Relaxed structures: Hf2ZrTiO8

In Hf2ZrTiO8, a fraction x of the Hf atoms was replaced by Si. Every composition used one cell of 12 atoms with 2 of these sites, and the atoms and the lattice relaxed.

Si2ZrTiO8 (Pmm2), unstable to distortion according to a learned potential, relaxed in PBE (VASP):
{"group": "Pmm2", "cell": {"a": 3.763, "b": 5.86, "c": 8.663}, "sites": [["O", "1a", 0, 0, 0.5697], ["O", "1b", 0, 0.5, 0.9304], ["O", "1c", 0.5, 0, 0.416], ["O", "1d", 0.5, 0.5, 0.1044], ["O", "2g", 0, 0.2379, 0.275], ["O", "2h", 0.5, 0.2321, 0.7156], ["Si", "1a", 0, 0, 0.3743], ["Si", "1c", 0.5, 0, 0.6122], ["Ti", "1b", 0, 0.5, 0.1631], ["Zr", "1d", 0.5, 0.5, 0.8488]]}
